Relaxed structures: Ti2PdSi2

In Ti2PdSi2, every Ti atom was replaced by V, Nb or Ta. Each began in the structure of Ti2PdSi2, and the atoms and the lattice relaxed within its symmetry.

Ti2PdSi2 (Immm), relaxed in LDA (VASP):
{"group": "Immm", "cell": {"a": 3.723, "b": 5.185, "c": 7.46}, "sites": [["Pd", "2b", 0, 0.5, 0.5], ["Si", "4g", 0, 0.2798, 0], ["Ti", "4i", 0, 0, 0.3014]]}

Ti2PdSi2 (Immm), relaxed in MS1 (VASP):
{"group": "Immm", "cell": {"a": 3.759, "b": 5.219, "c": 7.607}, "sites": [["Pd", "2b", 0, 0.5, 0.5], ["Si", "4g", 0, 0.2792, 0], ["Ti", "4i", 0, 0, 0.3001]]}

Ti2PdSi2 (Immm), relaxed in HSE03 (our DFT code):
{"group": "Immm", "cell": {"a": 3.739, "b": 5.242, "c": 7.565}, "sites": [["Pd", "2b", 0, 0.5, 0.5], ["Si", "4g", 0, 0.2803, 0], ["Ti", "4i", 0, 0, 0.3018]]}

V2PdSi2 (Immm), relaxed in PBEsol (our DFT code):
{"group": "Immm", "cell": {"a": 3.774, "b": 5.089, "c": 7.01}, "sites": [["Pd", "2b", 0, 0.5, 0.5], ["Si", "4g", 0, 0.2742, 0], ["V", "4i", 0, 0, 0.3103]]}

V2PdSi2 (Immm), relaxed in MS1 (VASP):
{"group": "Immm", "cell": {"a": 3.769, "b": 5.084, "c": 7.098}, "sites": [["Pd", "2b", 0, 0.5, 0.5], ["Si", "4g", 0, 0.2742, 0], ["V", "4i", 0, 0, 0.3088]]}

V2PdSi2 (Immm), relaxed in r2SCAN+SOC (our DFT code):
{"group": "Immm", "cell": {"a": 3.787, "b": 5.096, "c": 7.059}, "sites": [["Pd", "2b", 0, 0.5, 0.5], ["Si", "4g", 0, 0.2737, 0], ["V", "4i", 0, 0, 0.3112]]}

V2PdSi2 (Immm), relaxed in HSE06 (our DFT code):
{"group": "Immm", "cell": {"a": 3.808, "b": 5.097, "c": 6.964}, "sites": [["Pd", "2b", 0, 0.5, 0.5], ["Si", "4g", 0, 0.2715, 0], ["V", "4i", 0, 0, 0.3179]]}

V2PdSi2 (Immm), relaxed in HSE03 (our DFT code):
{"group": "Immm", "cell": {"a": 3.814, "b": 5.103, "c": 6.959}, "sites": [["Pd", "2b", 0, 0.5, 0.5], ["Si", "4g", 0, 0.2715, 0], ["V", "4i", 0, 0, 0.3179]]}

Nb2PdSi2 (Immm), relaxed in PBEsol (our DFT code):
{"group": "Immm", "cell": {"a": 3.754, "b": 5.207, "c": 7.673}, "sites": [["Nb", "4i", 0, 0, 0.3015], ["Pd", "2b", 0, 0.5, 0.5], ["Si", "4g", 0, 0.2767, 0]]}

Nb2PdSi2 (Immm), relaxed in MS1 (VASP):
{"group": "Immm", "cell": {"a": 3.766, "b": 5.203, "c": 7.71}, "sites": [["Nb", "4i", 0, 0, 0.3011], ["Pd", "2b", 0, 0.5, 0.5], ["Si", "4g", 0, 0.276, 0]]}

Nb2PdSi2 (Immm), relaxed in r2SCAN+SOC (our DFT code):
{"group": "Immm", "cell": {"a": 3.769, "b": 5.224, "c": 7.724}, "sites": [["Nb", "4i", 0, 0, 0.3017], ["Pd", "2b", 0, 0.5, 0.5], ["Si", "4g", 0, 0.2766, 0]]}

Nb2PdSi2 (Immm), relaxed in HSE06 (our DFT code):
{"group": "Immm", "cell": {"a": 3.756, "b": 5.208, "c": 7.702}, "sites": [["Nb", "4i", 0, 0, 0.3018], ["Pd", "2b", 0, 0.5, 0.5], ["Si", "4g", 0, 0.2761, 0]]}

Nb2PdSi2 (Immm), relaxed in HSE03 (our DFT code):
{"group": "Immm", "cell": {"a": 3.758, "b": 5.214, "c": 7.704}, "sites": [["Nb", "4i", 0, 0, 0.3018], ["Pd", "2b", 0, 0.5, 0.5], ["Si", "4g", 0, 0.2762, 0]]}

Ta2PdSi2 (Immm), relaxed in MS1 (VASP):
{"group": "Immm", "cell": {"a": 3.774, "b": 5.177, "c": 7.615}, "sites": [["Pd", "2b", 0, 0.5, 0.5], ["Si", "4g", 0, 0.2758, 0], ["Ta", "4i", 0, 0, 0.3014]]}

Ta2PdSi2 (Immm), relaxed in HSE03 (our DFT code):
{"group": "Immm", "cell": {"a": 3.767, "b": 5.196, "c": 7.658}, "sites": [["Pd", "2b", 0, 0.5, 0.5], ["Si", "4g", 0, 0.276, 0], ["Ta", "4i", 0, 0, 0.3015]]}

V2PdSi2 (Immm), held on the lattice of Ti2PdSi2, relaxed in r2SCAN (our DFT code):
{"group": "Immm", "cell": {"a": 3.76, "b": 5.235, "c": 7.579}, "sites": [["Pd", "2b", 0, 0.5, 0.5], ["Si", "4g", 0, 0.2777, 0], ["V", "4i", 0, 0, 0.3103]]}

V2PdSi2 (Immm), held on the lattice of Ti2PdSi2, relaxed in PBEsol (our DFT code):
{"group": "Immm", "cell": {"a": 3.747, "b": 5.211, "c": 7.522}, "sites": [["Pd", "2b", 0, 0.5, 0.5], ["Si", "4g", 0, 0.2775, 0], ["V", "4i", 0, 0, 0.3087]]}

V2PdSi2 (Immm), held on the lattice of Ti2PdSi2, relaxed in MS1 (VASP):
{"group": "Immm", "cell": {"a": 3.759, "b": 5.22, "c": 7.607}, "sites": [["Pd", "2b", 0, 0.5, 0.5], ["Si", "4g", 0, 0.2765, 0], ["V", "4i", 0, 0, 0.3102]]}

V2PdSi2 (Immm), held on the lattice of Ti2PdSi2, relaxed in r2SCAN+SOC (our DFT code):
{"group": "Immm", "cell": {"a": 3.76, "b": 5.235, "c": 7.579}, "sites": [["Pd", "2b", 0, 0.5, 0.5], ["Si", "4g", 0, 0.2777, 0], ["V", "4i", 0, 0, 0.3103]]}

V2PdSi2 (Immm), held on the lattice of Ti2PdSi2, relaxed in HSE06 (our DFT code):
{"group": "Immm", "cell": {"a": 3.732, "b": 5.239, "c": 7.566}, "sites": [["Pd", "2b", 0, 0.5, 0.5], ["Si", "4g", 0, 0.2771, 0], ["V", "4i", 0, 0, 0.317]]}

V2PdSi2 (Immm), held on the lattice of Ti2PdSi2, relaxed in HSE03 (our DFT code):
{"group": "Immm", "cell": {"a": 3.74, "b": 5.242, "c": 7.565}, "sites": [["Pd", "2b", 0, 0.5, 0.5], ["Si", "4g", 0, 0.277, 0], ["V", "4i", 0, 0, 0.3164]]}
